Crystal record: Sr2TiPtO6 (Fm-3m)

The starting structure is a calculated one from the Alexandria database (agm002299911).

The geometry is from HSE06 (VASP, 520 eV cutoff) under symmetry constraints. Single-point runs followed with RPA@r2SCAN (VASP). Values from r2SCAN (VASP) follow a separate relaxation.

Computing times, on virtual CPUs of a shared Intel Xeon server
Method | k-points | One run
HSE06 (VASP) | 4×4×4 | 9.1 min on 16 CPUs
r2SCAN (VASP) | 5×5×5 | 2.2 min on 1 CPU
mBJ (VASP) | 5×5×5 | 7.2 min on 1 CPU
r2SCAN-L (VASP) | 5×5×5 | 84 s on 1 CPU
DD-RSH-CAM (VASP) | 3×3×3 | 3.2 min on 6 CPUs
RPA@r2SCAN (VASP) | n/a | 88 min on 16 CPUs
One run is the wall time to compute the 10-atom cell from scratch, at fixed geometry with those k-points, plus any analysis of its bands, orbitals and charges, which differs between methods. One run of DD-RSH-CAM (VASP) leaves out the run for its permittivity. Semilocal runs correct the energies, forces and stresses of HSE06 (VASP) for a coarse k-mesh, and a single run's time leaves them out. The RPA's time for a cell covers about twenty starts of its program, on the primitive cell and several k-meshes, which count as one run.

A machine-learned potential finds that this structure, once disturbed, distorts and gains at least 13 meV per atom. Spin-orbit coupling is left out of the properties listed below, though the crystal holds Pt. The RPA's numerical error is about 5 meV per atom in a crystal with a clear gap and 15 in one without, or at times three times that, so it doesn't resolve smaller differences.

Band gap (eV): HSE06 gives 2.72, r2SCAN gives 1.37
Formation energy (eV/atom): HSE06 gives −2.452, r2SCAN gives −2.616, RPA@r2SCAN gives −2.534
Volume per atom (Å³): HSE06 gives 12.04, r2SCAN gives 12.21

In HSE06 the gap is nearly direct; the valence edge is mainly O p and Pt d; the conduction edge is mainly Pt d and Ti d. The hybrid DD-RSH-CAM in the program VASP disagrees on the band gap, giving 3.48 eV.

At 0 K, the machine-learned potential SevenNet-0 finds it unstable, with imaginary vibration at the zone centre (down to 129i cm⁻¹).

data_Sr2TiPtO6
_symmetry_space_group_name_H-M 'Fm-3m'
_symmetry_Int_Tables_number 225
_cell_length_a 7.839
_cell_length_b 7.839
_cell_length_c 7.839
_cell_angle_alpha 90
_cell_angle_beta 90
_cell_angle_gamma 90
loop_
_atom_site_label
_atom_site_fract_x
_atom_site_fract_y
_atom_site_fract_z
O1 0 0 0.2533
Ti1 0 0 0.5
Sr1 0.25 0.25 0.25
Pt1 0 0 0